Mg3SSe2 (I-4m2)

Mg3SSe2 was derived from Cd3SSe2 (I-4m2; itself made from CdSe by substitution) by replacing Cd by Mg.

PBEsol: plane-wave DFT (VASP), gave the structure
PBE0@PBE: hybrid DFT (GPAW), at the PBEsol geometry
PET-OMat-S: machine-learned potential, relaxed for itself
r2SCAN: meta-GGA DFT (VASP), relaxed for itself

Computing times, on virtual CPUs of a shared server
Method | k-points | One run
PBEsol (VASP) | 6×6×6 | not given
r2SCAN (VASP) | 6×6×6 | not given
PBE0@PBE (GPAW) | 4×4×4 | 9.3 min on 2 CPUs
PET-OMat-S | n/a | under 1 s on 1 CPU
One run is the wall time to compute the 6-atom cell from scratch, at fixed geometry with those k-points, plus any analysis of its bands, orbitals and charges, which differs between methods.

The formation energy's elemental references include the S8 molecule.

The crystal is tetragonal (I-4m2). Its primitive cell in extended XYZ format, in Å:
6
Lattice="0 -4.1345 0 -4.1345 0 0 2.0673 -2.0673 -8.7337" pbc="T T T"
S -2.067 -4.135 -4.367
Se 0 -2.067 -7.221
Se 0 -2.067 -1.512
Mg 0 0 0
Mg 0 -4.135 -5.715
Mg -2.067 -2.067 -3.019

Band gap (eV): PBEsol gives 2.66, PBE0@PBE gives 4.43, r2SCAN gives 3.47
Formation energy (eV/atom): PBEsol gives −1.275, PET-OMat-S gives −1.301, r2SCAN gives −1.525
Volume per atom (Å³): PBEsol gives 24.88, PET-OMat-S gives 25.62, r2SCAN gives 24.92
Mean static permittivity: PBEsol gives 7.1
Bulk modulus (GPa): PBEsol gives 51, PET-OMat-S gives 48, r2SCAN gives 54
Harmonic-mean electron mass (m_e): PBEsol gives 0.208
Long-wavelength refractive index: PBEsol gives 2.13
Shear modulus (GPa): PBEsol gives 16, PET-OMat-S gives 17, r2SCAN gives 19
Debye temperature from elasticity (K): PBEsol gives 268, PET-OMat-S gives 274, r2SCAN gives 291

In PBEsol the gap is direct; the valence edge is mainly Se p; the conduction edge is mainly Se s and Mg s.

At 0 K, PBEsol finds no imaginary vibration at the zone centre.